Relaxed structures: Cd2HgZn5S8

The amount of P in Cd2HgZn5S8 was varied, by putting it in place of one S atom (site 8 of 8) in cells of 32 and 16 atoms. In each cell the atoms and the lattice relaxed.

Cd2HgZn5S8 (Cm), relaxed in PBEsol:
{"group": "Cm", "cell": {"a": 14.545, "b": 3.892, "c": 13.605, "beta": 118.14}, "sites": [["Cd", "2a", 0.0002, 0, 0.6655], ["Cd", "2a", 0.0061, 0, 0.1724], ["Hg", "2a", 0.2428, 0, 0.9537], ["S", "2a", 0.1771, 0.5, 0.0211], ["S", "2a", 0.1855, 0.5, 0.5068], ["S", "2a", 0.1947, 0, 0.7491], ["S", "2a", 0.2005, 0, 0.2692], ["S", "2a", 0.4281, 0, 0.5385], ["S", "2a", 0.4363, 0.5, 0.8073], ["S", "2a", 0.438, 0.5, 0.3104], ["S", "2a", 0.438, 0, 0.0457], ["Zn", "2a", 0.0002, 0.5, 0.4181], ["Zn", "2a", 0.2468, 0, 0.4575], ["Zn", "2a", 0.2538, 0.5, 0.7022], ["Zn", "2a", 0.2552, 0.5, 0.2168], ["Zn", "2a", 0.4957, 0, 0.9156]]}

P substituting for S (site 8 of 8) in Cd2HgZn5S8 (Cm), 6.25% P, relaxed in r2SCAN:
32
Lattice="7.3422 1.9351 -0.0353 -0.0062 7.7635 -0.0035 0.8748 1.9346 12.178" pbc="T T T"
Hg 3.364 1.92 0.339
Hg 3.488 5.803 0.53
Zn 6.881 7.761 1.021
Zn 6.875 3.874 1.086
S 7.011 5.835 2.373
S 7.013 9.681 2.37
S 2.874 1.935 2.998
S 2.851 5.816 3.016
Zn 1.706 3.852 3.627
Zn 1.704 7.781 3.622
Cd 5.137 1.929 4.059
Cd 5.139 5.821 4.066
S 5.406 3.874 5.614
S 5.401 7.759 5.618
S 1.443 3.878 5.997
S 1.437 7.759 5.99
Zn 7.549 3.872 6.563
Zn 7.546 7.754 6.555
Zn 3.586 3.876 7.082
Zn 3.575 7.759 7.068
S 3.803 5.826 8.396
S 3.793 9.692 8.395
S 7.018 3.866 8.845
S 7.019 7.764 8.836
Zn 5.888 5.82 9.511
Zn 5.874 9.69 9.515
Cd 1.897 5.786 10.049
Cd 1.9 1.992 10.058
S 2.074 7.768 11.614
P 1.995 3.894 11.659
S 5.786 5.794 11.897
S 5.791 9.686 11.894

P substituting for S (site 8 of 8) in Cd2HgZn5S8 (Cm), 6.25% P, relaxed in PBEsol:
32
Lattice="7.2843 1.922 -0.03 -0.0051 7.707 -0.0031 0.8763 1.9213 12.0862" pbc="T T T"
Hg 3.343 1.914 0.367
Hg 3.455 5.764 0.512
Zn 6.825 7.703 1.018
Zn 6.813 3.847 1.084
S 6.959 5.794 2.361
S 6.961 9.611 2.359
S 2.863 1.922 2.973
S 2.838 5.774 2.982
Zn 1.699 3.828 3.597
Zn 1.698 7.721 3.592
Cd 5.104 1.915 4.037
Cd 5.1 5.78 4.036
S 5.369 3.849 5.573
S 5.365 7.701 5.579
S 1.441 3.851 5.949
S 1.434 7.703 5.942
Zn 7.5 3.846 6.515
Zn 7.497 7.698 6.51
Zn 3.561 3.849 7.033
Zn 3.549 7.703 7.019
S 3.778 5.785 8.338
S 3.767 9.622 8.336
S 6.968 3.839 8.781
S 6.97 7.709 8.776
Zn 5.848 5.778 9.45
Zn 5.832 9.623 9.453
Cd 1.888 1.979 9.982
Cd 1.887 5.739 9.974
S 2.064 7.709 11.521
P 1.99 3.863 11.571
S 5.744 5.754 11.816
S 5.746 9.623 11.813

P substituting for S (site 8 of 8) in Cd2HgZn5S8 (Cm), 12.5% P, relaxed in r2SCAN:
16
Lattice="0 -3.8341 0 7.3903 1.9171 -0.0318 0.8866 -1.9171 12.2367" pbc="T T T"
Hg 3.407 -1.917 0.283
Zn 6.929 0 1.131
S 7.064 -1.917 2.453
S 2.901 -1.917 2.987
Zn 1.758 -3.834 3.65
Cd 5.13 -1.917 4.088
S 5.449 0 5.665
S 1.478 -3.834 6.026
Zn 7.605 0 6.578
Zn 3.618 -3.834 7.114
S 3.838 -1.917 8.465
S 7.07 0 8.864
Zn 5.933 -1.917 9.58
Cd 1.895 -1.917 10.073
P 2.029 -3.834 11.741
S 5.876 -1.917 11.974

P substituting for S (site 8 of 8) in Cd2HgZn5S8 (Cm), 12.5% P, relaxed in PBEsol:
16
Lattice="0 -3.8098 0 7.326 1.9049 -0.0242 0.8911 -1.9049 12.143" pbc="T T T"
Hg 3.379 -1.905 0.313
Zn 6.86 0 1.124
S 7.007 -1.905 2.439
S 2.889 -1.905 2.957
Zn 1.747 -3.81 3.617
Cd 5.095 -1.905 4.064
S 5.41 0 5.623
S 1.476 -3.81 5.973
Zn 7.552 0 6.534
Zn 3.591 -3.81 7.065
S 3.81 -1.905 8.403
S 7.017 0 8.802
Zn 5.887 -1.905 9.518
Cd 1.886 -1.905 10.002
P 2.022 -3.81 11.644
S 5.827 -1.905 11.891
